LaFe2BiO6 (R-3)

This crystal was derived from LaSn2TaO6 (R-3; itself made from Ba2LaTaO6 by substitution) by replacing Ta by Bi, then replacing Sn by Fe.

How was it computed?
The geometry is from r2SCAN (VASP, 520 eV cutoff) under symmetry constraints. Values from PBEsol (VASP) and the machine-learned potential PET-OMat-S follow a separate relaxation.

Computing times, on virtual CPUs of a shared Intel Xeon server
Method | k-points | One run
r2SCAN (VASP) | 7×7×7 | 3.9 min on 12 CPUs
PBEsol (VASP) | 7×7×7 | 3.4 min on 8 CPUs
PET-OMat-S | n/a | under 1 s on 1 CPU
One run is the wall time to compute the 10-atom cell from scratch, at fixed geometry with those k-points, plus any analysis of its bands, orbitals and charges, which differs between methods.

The cell's proportions changed by 33% as it relaxed. Spin-orbit coupling is left out of the properties listed below, though the crystal holds Bi. Bulk LaFe2BiO6 was computed with parallel spins. At its relaxed geometry under PBEsol, one antiparallel start ends about 180 meV per magnetic atom lower, so the moment, gap and stability given are not the ground state's.

What does the calculation predict?
Method | Band gap (eV) | Formation energy (eV/atom) | Spin moment per atom (μB) | Volume per atom (Å³)
r2SCAN | 1.07 | −1.951 | 1.00 | 14.98
PBEsol | 0.24 | −1.690 | 1.00 | 14.78
PET-OMat-S | n/a | n/a | n/a | 15.41

In r2SCAN the valence edge is mainly O p and Fe d; the conduction edge is mainly Fe d.

What has been measured?
A sample of this composition has been made, with a cell that fits Pnma (Triyono et al., 2020).

What is known of its stability?
At 0 K, PET-OMat-S finds no imaginary vibration in a supercell of 80 atoms.

Where are the atoms?
The crystal is trigonal (R-3). Its primitive cell in fractional coordinates:
a, b, c = 6.407, 6.407, 6.407 Å; α, β, γ = 51.74°, 51.74°, 51.74°
O 0.6828 0.0783 0.4427
O 0.0783 0.4427 0.6828
O 0.4427 0.6828 0.0783
O 0.3172 0.9217 0.5573
O 0.5573 0.3172 0.9217
O 0.9217 0.5573 0.3172
Fe 0.6917 0.6917 0.6917
Fe 0.3083 0.3083 0.3083
La 0 0 0
Bi 0.5 0.5 0.5